Computed properties of CdPtNiZn (I-4m2)

This crystal was modelled from MgPtNiZn (I-4m2) by replacing Mg by Cd.

Our DFT code relaxed the cell in r2SCAN, with our DFT code's soft PAW datasets, plane waves to 500 eV, Gaussian smearing of 0.1 eV. A copy was also relaxed with PBEsol (our DFT code).

Computing times, on virtual CPUs of a shared AMD EPYC server
Method | k-points | One run
r2SCAN (our DFT code) | 12×12×12 | 86 s on 1 CPU
PBEsol (our DFT code) | 12×12×12 | 50 s on 1 CPU
v2-sregTM (VASP) | 12×12×12 | not given
rSCAN (VASP) | 12×12×12 | not given
HSE06 (our DFT code) | 10×10×10 | 55 s on 6 CPUs
HSE12 (our DFT code) | 10×10×10 | 49 s on 6 CPUs
One run is the wall time to compute the 4-atom cell from scratch, at fixed geometry with those k-points, plus any analysis of its bands, orbitals and charges, which differs between methods.

The properties listed below are for a state with no moment on Ni. The plasma energy is the unscreened one, from the bands' slopes on the Fermi surface, which was sampled on a fine grid of its own, and not on the k-mesh. It is not the plasmon's energy, which is shifted by transitions between bands. Among metals that have been measured, Drude fits to optical data mostly come within 10% of such values for simple and noble metals. They are up to about 40% lower for transition metals and their compounds, and lower still for strongly correlated ones. The mean over directions is a root mean square. Spin-orbit coupling can matter with Pt: in tests on metals with 5d elements, it lowered the plasma energy by 5% typically and 17% at most. The resistivity is only the part that phonons cause in a perfect, ordered crystal, by the Boltzmann equation with harmonic phonons and no thermal expansion. In tests, half of 74 compounds measured 1.1 to 2 times r2SCAN's value, or 1.2 to 2.1 times PBEsol's, in part from their defects. A quarter measured more, carbides often several times as much, and a few about a third less than was computed. Spin-orbit coupling is left out, and can matter with Pt: in tests with Ta, W, Re, Ir and Pt, leaving it out put the resistivity 4 to 36% low. The mean over directions is the inverse of the mean conductivity, and is near a polycrystal's value.

The crystal is tetragonal (I-4m2). Its primitive cell in POSCAR format:
CdPtNiZn
1.0
-1.9945 1.9945 3.6535
1.9945 -1.9945 3.6535
1.9945 1.9945 -3.6535
Cd Ni Zn Pt
1 1 1 1
Direct
0 0 0
0.25 0.75 0.5
0.5 0.5 0
0.75 0.25 0.5

Property | Method and value
Formation energy (eV/atom) | r2SCAN gives −0.254, PBEsol gives −0.240
Volume per atom (Å³) | r2SCAN gives 14.53, PBEsol gives 14.28
Resistivity from phonons at 300 K (mean over directions), in μΩ cm | r2SCAN gives 5.15, PBEsol gives 4.94
Drude plasma energy (mean over directions), in eV | r2SCAN gives 6.55, PBEsol gives 6.41

It has no band gap in r2SCAN. It has none in HSE06 or HSE12 either.

At 0 K, r2SCAN finds no imaginary vibration in a supercell of 500 atoms.